Relaxed structures: InNiSb

In InNiSb, a fraction x of the Sb atoms was replaced by Bi. Every composition used one cell of 12 atoms with 4 of these sites, and the atoms and the lattice relaxed.

InNiSb (F-43m), relaxed in SOGGA (VASP):
{"group": "F-43m", "cell": {"a": 6.16}, "sites": [["In", "4d", 0.25, 0.25, 0.75], ["Ni", "4a", 0, 0, 0], ["Sb", "4c", 0.25, 0.25, 0.25]]}

InNiSb (F-43m), relaxed in HSEsol (our DFT code):
{"group": "F-43m", "cell": {"a": 6.134}, "sites": [["In", "4d", 0.25, 0.25, 0.75], ["Ni", "4a", 0, 0, 0], ["Sb", "4c", 0.25, 0.25, 0.25]]}

In4Ni4BiSb3 (P-43m), relaxed in PBEsol (our DFT code):
{"group": "P-43m", "cell": {"a": 6.229}, "sites": [["Bi", "1a", 0, 0, 0], ["In", "1b", 0.5, 0.5, 0.5], ["In", "3d", 0, 0, 0.5], ["Ni", "4e", 0.2564, 0.2564, 0.7436], ["Sb", "3c", 0, 0.5, 0.5]]}

In4Ni4BiSb3 (P-43m), relaxed in SOGGA (VASP):
{"group": "P-43m", "cell": {"a": 6.201}, "sites": [["Bi", "1a", 0, 0, 0], ["In", "1b", 0.5, 0.5, 0.5], ["In", "3d", 0, 0, 0.5], ["Ni", "4e", 0.2562, 0.2562, 0.7438], ["Sb", "3c", 0, 0.5, 0.5]]}

In4Ni4BiSb3 (P-43m), relaxed in HSE06 (our DFT code):
{"group": "P-43m", "cell": {"a": 6.243}, "sites": [["Bi", "1a", 0, 0, 0], ["In", "1b", 0.5, 0.5, 0.5], ["In", "3d", 0, 0, 0.5], ["Ni", "4e", 0.2561, 0.2561, 0.7439], ["Sb", "3c", 0, 0.5, 0.5]]}

In2Ni2BiSb (P-4m2), relaxed in r2SCAN (our DFT code):
{"group": "P-4m2", "cell": {"a": 4.459, "c": 6.304}, "sites": [["Bi", "1a", 0, 0, 0], ["In", "1b", 0.5, 0.5, 0], ["In", "1d", 0, 0, 0.5], ["Ni", "2g", 0, 0.5, 0.2652], ["Sb", "1c", 0.5, 0.5, 0.5]]}

In2Ni2BiSb (P-4m2), relaxed in PBEsol (our DFT code):
{"group": "P-4m2", "cell": {"a": 4.433, "c": 6.271}, "sites": [["Bi", "1a", 0, 0, 0], ["In", "1b", 0.5, 0.5, 0], ["In", "1d", 0, 0, 0.5], ["Ni", "2g", 0, 0.5, 0.2649], ["Sb", "1c", 0.5, 0.5, 0.5]]}

In2Ni2BiSb (P-4m2), relaxed in SOGGA (VASP):
{"group": "P-4m2", "cell": {"a": 4.414, "c": 6.241}, "sites": [["Bi", "1a", 0, 0, 0], ["In", "1b", 0.5, 0.5, 0], ["In", "1d", 0, 0, 0.5], ["Ni", "2g", 0, 0.5, 0.2644], ["Sb", "1c", 0.5, 0.5, 0.5]]}

In2Ni2BiSb (P-4m2), relaxed in HSE06 (our DFT code):
{"group": "P-4m2", "cell": {"a": 4.45, "c": 6.274}, "sites": [["Bi", "1a", 0, 0, 0], ["In", "1b", 0.5, 0.5, 0], ["In", "1d", 0, 0, 0.5], ["Ni", "2g", 0, 0.5, 0.2648], ["Sb", "1c", 0.5, 0.5, 0.5]]}

In2Ni2BiSb (P-4m2), relaxed in HSEsol (our DFT code):
{"group": "P-4m2", "cell": {"a": 4.401, "c": 6.201}, "sites": [["Bi", "1a", 0, 0, 0], ["In", "1b", 0.5, 0.5, 0], ["In", "1d", 0, 0, 0.5], ["Ni", "2g", 0, 0.5, 0.2642], ["Sb", "1c", 0.5, 0.5, 0.5]]}

In2Ni2BiSb (P-4m2), relaxed in LDA (SIESTA):
{"group": "P-4m2", "cell": {"a": 4.385, "c": 6.2}, "sites": [["Bi", "1a", 0, 0, 0], ["In", "1b", 0.5, 0.5, 0], ["In", "1d", 0, 0, 0.5], ["Ni", "2g", 0, 0.5, 0.2657], ["Sb", "1c", 0.5, 0.5, 0.5]]}

In4Ni4Bi3Sb (P-43m), relaxed in PBEsol (our DFT code):
{"group": "P-43m", "cell": {"a": 6.309}, "sites": [["Bi", "3d", 0, 0, 0.5], ["In", "1a", 0, 0, 0], ["In", "3c", 0, 0.5, 0.5], ["Ni", "4e", 0.2588, 0.2588, 0.2588], ["Sb", "1b", 0.5, 0.5, 0.5]]}

In4Ni4Bi3Sb (P-43m), relaxed in SOGGA (VASP):
{"group": "P-43m", "cell": {"a": 6.281}, "sites": [["Bi", "3d", 0, 0, 0.5], ["In", "1a", 0, 0, 0], ["In", "3c", 0, 0.5, 0.5], ["Ni", "4e", 0.2585, 0.2585, 0.2585], ["Sb", "1b", 0.5, 0.5, 0.5]]}

In4Ni4Bi3Sb (P-43m), relaxed in HSE06 (our DFT code):
{"group": "P-43m", "cell": {"a": 6.33}, "sites": [["Bi", "3d", 0, 0, 0.5], ["In", "1a", 0, 0, 0], ["In", "3c", 0, 0.5, 0.5], ["Ni", "4e", 0.2595, 0.2595, 0.2595], ["Sb", "1b", 0.5, 0.5, 0.5]]}

InNiBi (F-43m), relaxed in SOGGA (VASP):
{"group": "F-43m", "cell": {"a": 6.318}, "sites": [["Bi", "4c", 0.25, 0.25, 0.25], ["In", "4d", 0.25, 0.25, 0.75], ["Ni", "4a", 0, 0, 0]]}

InNiBi (F-43m), relaxed in HSE06 (our DFT code):
{"group": "F-43m", "cell": {"a": 6.369}, "sites": [["Bi", "4c", 0.25, 0.25, 0.25], ["In", "4d", 0.25, 0.25, 0.75], ["Ni", "4a", 0, 0, 0]]}

InNiBi (F-43m), relaxed in HSEsol (our DFT code):
{"group": "F-43m", "cell": {"a": 6.294}, "sites": [["Bi", "4c", 0.25, 0.25, 0.25], ["In", "4d", 0.25, 0.25, 0.75], ["Ni", "4a", 0, 0, 0]]}
